Computed properties of LaNiZnGa (R3m)

This crystal was built from LaNiZnAl (R3m) by replacing Al by Ga.

We optimised the atoms and lattice with plane-wave r2SCAN, keeping the symmetry. For comparison we relaxed it with the hybrid HSE06.

Computing times, on virtual CPUs of a shared AMD EPYC server
Method | k-points | One run
r2SCAN | 10×10×10 | 79 s on 1 CPU
HSE06 | 8×8×8 | 81 s on 4 CPUs
HSE12+SOC | 8×8×8 | 2.4 min on 16 CPUs
PBEsol+DMFT (w2dynamics) | 12×12×12 | not given
One run is the wall time to compute the 4-atom cell from scratch, at fixed geometry with those k-points, plus any analysis of its bands, orbitals and charges, which differs between methods. DMFT's k-points and times are for primitive cells, which can have fewer atoms, and one run covers its bands and all the iterations of its loop.

The properties listed below are for a state with no moment on Ni. The plasma energy is the unscreened one, from the bands' slopes on the Fermi surface, which was sampled on a fine grid of its own, and not on the k-mesh. It is not the plasmon's energy, which is shifted by transitions between bands. Among metals that have been measured, Drude fits to optical data mostly come within 10% of such values for simple and noble metals. They are up to about 40% lower for transition metals and their compounds, and lower still for strongly correlated ones. The mean over directions is a root mean square. The resistivity is only the part that phonons cause in a perfect, ordered crystal, by the Boltzmann equation with harmonic phonons and no thermal expansion. In tests, half of 74 compounds measured 1.1 to 2 times r2SCAN's value, or 1.2 to 2.1 times PBEsol's, in part from their defects. A quarter measured more, carbides often several times as much, and a few about a third less than was computed. With a mean free path under about 3 nm a real metal's resistivity begins to saturate. That is left out, and may be why PBEsol puts titanium's and vanadium's about 25% high. Vanadium's is 60% high in r2SCAN, which makes its coupling too strong. The mean over directions is the inverse of the mean conductivity, and is near a polycrystal's value. HSE06 tends to make a metal's bands too wide and its moments too large, so a GGA is often nearer to measurement.

The crystal is trigonal (R3m). Its primitive cell in JSON:
{"lattice_angstrom": [[2.1165, 3.6659, 0.0], [-2.1165, 3.6659, 0.0], [0.0, -2.4439, 5.1065]], "species": ["Ga", "Ni", "Zn", "La"], "fractional": [[0.4771, 0.4771, 0.4313], [0.815, 0.815, 0.4451], [0.2026, 0.2026, 0.6079], [0.002, 0.002, 0.0061]]}

Formation energy (eV/atom): r2SCAN gives −0.455, HSE06 gives −0.468
Volume per atom (Å³): r2SCAN gives 19.81, HSE06 gives 19.94
Resistivity from phonons at 300 K (mean over directions), in μΩ cm: r2SCAN gives 87.6
Drude plasma energy (mean over directions), in eV: r2SCAN gives 4.11

It has no band gap in r2SCAN. It has none in HSE06 or HSE12+SOC either. Dynamical mean-field theory (PBEsol+DMFT in w2dynamics; U = 8.5 eV and J = 0.93 eV on Ni d; no 4f states) describes the paramagnet at 600 K. Such results depend on U and J. The paramagnet is a Fermi liquid. It has a mass enhancement of 1.1 and no large unscreened d moment.

At 0 K, r2SCAN finds no imaginary vibration in a supercell of 256 atoms.